Relaxed structures: Pb2SeTe

The Se and Te atoms of Pb2SeTe were arranged in different patterns on the sites that they share. All patterns used one cell of 12 atoms with 6 of these sites, and the atoms and the lattice relaxed.

Pb2SeTe (P2/m), P4/mmm order, relaxed in r2SCAN (VASP):
{"group": "P2/m", "cell": {"a": 4.504, "b": 4.507, "c": 6.38, "beta": 90.04}, "sites": [["Pb", "1d", 0.5, 0, 0], ["Pb", "1f", 0, 0.5, 0.5], ["Se", "1g", 0.5, 0, 0.5], ["Te", "1b", 0, 0.5, 0]]}

Pb2SeTe (P2/m), P4/mmm order, relaxed in PBE (VASP):
{"group": "P2/m", "cell": {"a": 4.531, "b": 4.532, "c": 6.418, "beta": 90.05}, "sites": [["Pb", "1d", 0.5, 0, 0], ["Pb", "1f", 0, 0.5, 0.5], ["Se", "1g", 0.5, 0, 0.5], ["Te", "1b", 0, 0.5, 0]]}

Pb2SeTe (P2/m), P2/m order, relaxed in PBE (VASP):
{"group": "P2/m", "cell": {"a": 7.829, "b": 4.521, "c": 11.085, "beta": 90.11}, "sites": [["Pb", "1b", 0, 0.5, 0], ["Pb", "1d", 0.5, 0, 0], ["Pb", "2m", 0.1496, 0, 0.6616], ["Pb", "2n", 0.3162, 0.5, 0.3282], ["Se", "1f", 0, 0.5, 0.5], ["Se", "2m", 0.1664, 0, 0.1604], ["Te", "1g", 0.5, 0, 0.5], ["Te", "2n", 0.3332, 0.5, 0.8264]]}
